Crystal record: SrS6 (C2/c)

SrS6 was modelled from BaO6 (C2/c) by replacing O by S, then replacing Ba by Sr.

Method
We optimised the atoms and lattice with plane-wave r2SCAN in VASP, keeping the symmetry. For comparison we relaxed it with the hybrid HSE06 (VASP) and PBEsol (VASP).

Computing times, on virtual CPUs of a shared Intel Xeon server
Method | k-points | One run
r2SCAN (VASP) | 4×4×3 | not given
r2SCAN (GPAW) | 4×4×3 | 7.7 min on 8 CPUs
PBEsol (VASP) | 4×4×3 | not given
TPSS (Quantum ESPRESSO) | 4×4×3 | not given
OFR2 (VASP) | 4×4×3 | not given
HSE06 (VASP) | 3×3×2 | not given
TPSSh (VASP) | 2×2×2 | not given
One run is the wall time to compute the 14-atom cell from scratch, at fixed geometry with those k-points, plus any analysis of its bands, orbitals and charges, which differs between methods. Semilocal runs correct the energies, forces and stresses of HSE06 (VASP) for a coarse k-mesh, and a single run's time leaves them out.

The formation energy's elemental references include the S8 molecule. The HSE06 k-mesh is coarse, which can put its gap about 0.05 eV off.

Structure
The crystal is monoclinic (C2/c). Its primitive cell in extended XYZ format, in Å:
14
Lattice="4.9721 -4.4055 -0.8139 4.9721 4.4055 -0.8139 -1.9303 0 8.932" pbc="T T T"
S 2.128 -0.96 7.444
S 5.886 0.96 -0.14
S 4.921 -0.96 4.326
S 3.093 0.96 2.979
S 0.083 0.283 4.288
S 7.931 -0.283 3.016
S 8.896 0.283 -1.45
S -0.882 -0.283 8.754
S 5.351 -2.85 5.031
S 2.663 2.85 2.273
S 1.698 -2.85 6.739
S 6.316 2.85 0.565
Sr 4.49 -1.242 1.419
Sr 3.524 1.242 5.885

Sr has 6 S at 2.95 to 3.16 Å.

Properties
Property | r2SCAN | HSE06 | PBEsol
Band gap (eV) | 1.88 | 3.08 | 1.39
Formation energy (eV/atom) | −0.608 | −0.537 | −0.541
Volume per atom (Å³) | 26.96 | 28.97 | 24.68
Mean static permittivity | n/a | n/a | 17.0
Bulk modulus (GPa) | n/a | n/a | 15
Harmonic-mean electron mass (m_e) | 1.056 | n/a | n/a

In r2SCAN the gap is nearly direct; the valence edge is mainly S p; the conduction edge is mainly S p. Local-orbital LDA in the program SIESTA disagrees on the volume per atom, giving 22.33 Å³.

Stability
At 0 K, PBEsol finds no imaginary vibration at the zone centre.